AgHfNbO5 (C2/c)

AgHfNbO5 was modelled from AgHfVO5 (C2/c) by replacing V by Nb.

Our DFT code relaxed the cell in PBEsol, with our DFT code's soft PAW datasets, plane waves to 420 eV, Gaussian smearing of 0.02 eV. That geometry also served for G0W0@r2SCAN (VASP).

Computing times, on virtual CPUs of a shared AMD EPYC server
Method | k-points | One run
PBEsol (our DFT code) | 5×5×4 | 63 s on 1 CPU
r2SCAN (our DFT code) | 5×5×4 | 56 s on 1 CPU
HISS (our DFT code) | 3×3×2 | 1.9 min on 1 CPU
HSE06 (VASP) | 3×3×2 | not given
G0W0@r2SCAN (VASP) | 3×3×2 | not given
evGW@r2SCAN (VASP) | 2×2×2 | not given
One run is the wall time to compute the 16-atom cell from scratch, at fixed geometry with those k-points, plus any analysis of its bands, orbitals and charges, which differs between methods. Semilocal runs correct the energies, forces and stresses of HISS (our DFT code) and HSE06 (VASP) for a coarse k-mesh, and a single run's time leaves them out.

A machine-learned potential finds that this structure, once disturbed, distorts and gains at least 13 meV per atom. The G0W0@r2SCAN gap is rough, as its basis and k-mesh aren't fully converged.

The crystal is monoclinic (C2/c). Its primitive cell in extended XYZ format, in Å:
16
Lattice="4.0616 -4.3898 -0.0103 4.0616 4.3898 -0.0103 -3.7027 0 7.0166" pbc="T T T"
O 1.285 -3.925 5.252
O 3.136 3.925 1.744
O 3.908 -2.345 0.484
O 0.513 2.345 6.512
O 2.364 -2.345 3.003
O 2.056 2.345 3.993
O 4.411 -0.156 2.535
O 0.009 0.156 4.461
O 1.861 -0.156 0.953
O 2.56 0.156 6.043
Nb 1.285 1.248 5.252
Nb 3.136 -1.248 1.744
Ag 1.285 -1.726 5.252
Ag 3.136 1.726 1.744
Hf -1.851 0 3.508
Hf 0 0 0

Property | Method and value
Band gap (eV) | PBEsol gives 2.30, G0W0@r2SCAN gives 3.98
Formation energy (eV/atom) | PBEsol gives −2.414
Volume per atom (Å³) | PBEsol gives 15.62
Harmonic-mean electron mass (m_e) | PBEsol gives 0.524

In PBEsol the gap is indirect; the valence edge is mainly Ag d and O p. evGW@r2SCAN tends to overestimate gaps. The self-consistent evGW@r2SCAN in the program VASP gives a band gap of 4.61 eV. Local-orbital vdW-DF-cx in the program SIESTA has no result, as it relaxes the parent to another structure. The machine-learned potential MACE-MPA-0+D3(BJ) has no result, as it relaxes the crystal to another structure.

At 0 K, PBEsol finds it unstable, with imaginary vibration at the zone centre (down to 45i cm⁻¹).